Relaxed structures: SrIn2O4

In SrIn2O4, a fraction x of the In atoms was replaced by Ga. Every composition used one cell of 14 atoms with 4 of these sites, and the atoms and the lattice relaxed.

SrIn2O4 (Fd-3m), relaxed in HSE06 (our DFT code):
{"group": "Fd-3m", "origin": 2, "cell": {"a": 9.452}, "sites": [["In", "16d", 0, 0, 0.5], ["O", "32e", 0.0181, 0.0181, 0.7319], ["Sr", "8a", 0.125, 0.125, 0.125]]}

SrIn2O4 (Fd-3m), relaxed in PBEsol (our DFT code):
{"group": "Fd-3m", "origin": 2, "cell": {"a": 9.453}, "sites": [["In", "16d", 0, 0, 0.5], ["O", "32e", 0.0175, 0.0175, 0.7325], ["Sr", "8a", 0.125, 0.125, 0.125]]}

SrIn2O4 (Fd-3m), relaxed in SOGGA11 (VASP):
{"group": "Fd-3m", "origin": 2, "cell": {"a": 9.611}, "sites": [["In", "16d", 0, 0, 0.5], ["O", "32e", 0.017, 0.017, 0.733], ["Sr", "8a", 0.125, 0.125, 0.125]]}

SrIn2O4 (Fd-3m), relaxed in r2SCAN+D3(BJ)-ATM (our DFT code):
{"group": "Fd-3m", "origin": 2, "cell": {"a": 9.45}, "sites": [["In", "16d", 0, 0, 0.5], ["O", "32e", 0.018, 0.018, 0.732], ["Sr", "8a", 0.125, 0.125, 0.125]]}

SrIn2O4 (Fd-3m), relaxed in r2SCANh (our DFT code):
{"group": "Fd-3m", "origin": 2, "cell": {"a": 9.441}, "sites": [["In", "16d", 0, 0, 0.5], ["O", "32e", 0.0182, 0.0182, 0.7318], ["Sr", "8a", 0.125, 0.125, 0.125]]}

Sr2In3GaO8 (R-3m), relaxed in PBEsol (our DFT code):
{"group": "R-3m", "cell": {"a": 6.66, "c": 15.733}, "sites": [["Ga", "3a", 0, 0, 0], ["In", "9d", 0, 0.5, 0.5], ["O", "6c", 0, 0, 0.2329], ["O", "18h", 0.0575, 0.5288, 0.7497], ["Sr", "6c", 0, 0, 0.3776]]}

Sr2In3GaO8 (R-3m), relaxed in r2SCAN (our DFT code):
{"group": "R-3m", "cell": {"a": 6.672, "c": 15.738}, "sites": [["Ga", "3a", 0, 0, 0], ["In", "9d", 0, 0.5, 0.5], ["O", "6c", 0, 0, 0.2324], ["O", "18h", 0.059, 0.5295, 0.7498], ["Sr", "6c", 0, 0, 0.3777]]}

Sr2In3GaO8 (R-3m), relaxed in r2SCAN+D3(BJ)-ATM (our DFT code):
{"group": "R-3m", "cell": {"a": 6.661, "c": 15.692}, "sites": [["Ga", "3a", 0, 0, 0], ["In", "9d", 0, 0.5, 0.5], ["O", "6c", 0, 0, 0.2326], ["O", "18h", 0.0589, 0.5294, 0.7498], ["Sr", "6c", 0, 0, 0.378]]}

Sr2In3GaO8 (R-3m), relaxed in r2SCANh (our DFT code):
{"group": "R-3m", "cell": {"a": 6.652, "c": 15.69}, "sites": [["Ga", "3a", 0, 0, 0], ["In", "9d", 0, 0.5, 0.5], ["O", "6c", 0, 0, 0.2322], ["O", "18h", 0.0593, 0.5296, 0.75], ["Sr", "6c", 0, 0, 0.3777]]}

SrInGaO4 (Imma), relaxed in PBEsol (our DFT code):
{"group": "Imma", "cell": {"a": 6.293, "b": 6.624, "c": 9.223}, "sites": [["Ga", "4d", 0.25, 0.25, 0.75], ["In", "4a", 0, 0, 0], ["O", "8h", 0, 0.0488, 0.7621], ["O", "8i", 0.224, 0.25, 0.9691], ["Sr", "4e", 0, 0.25, 0.3711]]}

SrInGaO4 (Imma), relaxed in r2SCAN (our DFT code):
{"group": "Imma", "cell": {"a": 6.292, "b": 6.634, "c": 9.234}, "sites": [["Ga", "4d", 0.25, 0.25, 0.75], ["In", "4a", 0, 0, 0], ["O", "8h", 0, 0.0498, 0.7626], ["O", "8i", 0.2231, 0.25, 0.9684], ["Sr", "4e", 0, 0.25, 0.371]]}

SrInGaO4 (Imma), relaxed in SOGGA11 (VASP):
{"group": "Imma", "cell": {"a": 6.415, "b": 6.731, "c": 9.277}, "sites": [["Ga", "4d", 0.25, 0.25, 0.75], ["In", "4a", 0, 0, 0], ["O", "8h", 0, 0.0495, 0.7606], ["O", "8i", 0.2239, 0.25, 0.9703], ["Sr", "4e", 0, 0.25, 0.3714]]}

SrInGaO4 (Imma), relaxed in r2SCAN+D3(BJ)-ATM (our DFT code):
{"group": "Imma", "cell": {"a": 6.271, "b": 6.622, "c": 9.223}, "sites": [["Ga", "4d", 0.25, 0.25, 0.75], ["In", "4a", 0, 0, 0], ["O", "8h", 0, 0.0497, 0.7627], ["O", "8i", 0.2236, 0.25, 0.9684], ["Sr", "4e", 0, 0.25, 0.3705]]}

SrInGaO4 (Imma), relaxed in r2SCANh (our DFT code):
{"group": "Imma", "cell": {"a": 6.275, "b": 6.614, "c": 9.202}, "sites": [["Ga", "4d", 0.25, 0.25, 0.75], ["In", "4a", 0, 0, 0], ["O", "8h", 0, 0.05, 0.7628], ["O", "8i", 0.2226, 0.25, 0.9684], ["Sr", "4e", 0, 0.25, 0.371]]}

Sr2InGa3O8 (R-3m), relaxed in PBEsol (our DFT code):
{"group": "R-3m", "cell": {"a": 6.292, "c": 16.071}, "sites": [["Ga", "9e", 0, 0.5, 0], ["In", "3b", 0, 0, 0.5], ["O", "6c", 0, 0, 0.271], ["O", "18h", 0.0483, 0.5242, 0.2636], ["Sr", "6c", 0, 0, 0.1266]]}

Sr2InGa3O8 (R-3m), relaxed in r2SCAN (our DFT code):
{"group": "R-3m", "cell": {"a": 6.292, "c": 16.092}, "sites": [["Ga", "9e", 0, 0.5, 0], ["In", "3b", 0, 0, 0.5], ["O", "6c", 0, 0, 0.2714], ["O", "18h", 0.0496, 0.5248, 0.2638], ["Sr", "6c", 0, 0, 0.1266]]}

Sr2InGa3O8 (R-3m), relaxed in r2SCAN+D3(BJ)-ATM (our DFT code):
{"group": "R-3m", "cell": {"a": 6.276, "c": 16.071}, "sites": [["Ga", "9e", 0, 0.5, 0], ["In", "3b", 0, 0, 0.5], ["O", "6c", 0, 0, 0.2715], ["O", "18h", 0.0493, 0.5246, 0.2638], ["Sr", "6c", 0, 0, 0.1269]]}

Sr2InGa3O8 (R-3m), relaxed in r2SCANh (our DFT code):
{"group": "R-3m", "cell": {"a": 6.273, "c": 16.039}, "sites": [["Ga", "9e", 0, 0.5, 0], ["In", "3b", 0, 0, 0.5], ["O", "6c", 0, 0, 0.2715], ["O", "18h", 0.05, 0.525, 0.2638], ["Sr", "6c", 0, 0, 0.1266]]}

SrGa2O4 (Fd-3m), relaxed in PBEsol (our DFT code):
{"group": "Fd-3m", "origin": 2, "cell": {"a": 8.891}, "sites": [["Ga", "16d", 0, 0, 0.5], ["O", "32e", 0.0218, 0.0218, 0.7282], ["Sr", "8a", 0.125, 0.125, 0.125]]}

SrGa2O4 (Fd-3m), relaxed in SOGGA11 (VASP):
{"group": "Fd-3m", "origin": 2, "cell": {"a": 8.982}, "sites": [["Ga", "16d", 0, 0, 0.5], ["O", "32e", 0.0215, 0.0215, 0.7285], ["Sr", "8a", 0.125, 0.125, 0.125]]}

SrGa2O4 (Fd-3m), relaxed in r2SCAN+D3(BJ)-ATM (our DFT code):
{"group": "Fd-3m", "origin": 2, "cell": {"a": 8.874}, "sites": [["Ga", "16d", 0, 0, 0.5], ["O", "32e", 0.0222, 0.0222, 0.7278], ["Sr", "8a", 0.125, 0.125, 0.125]]}

SrGa2O4 (Fd-3m), relaxed in r2SCANh (our DFT code):
{"group": "Fd-3m", "origin": 2, "cell": {"a": 8.863}, "sites": [["Ga", "16d", 0, 0, 0.5], ["O", "32e", 0.0223, 0.0223, 0.7277], ["Sr", "8a", 0.125, 0.125, 0.125]]}
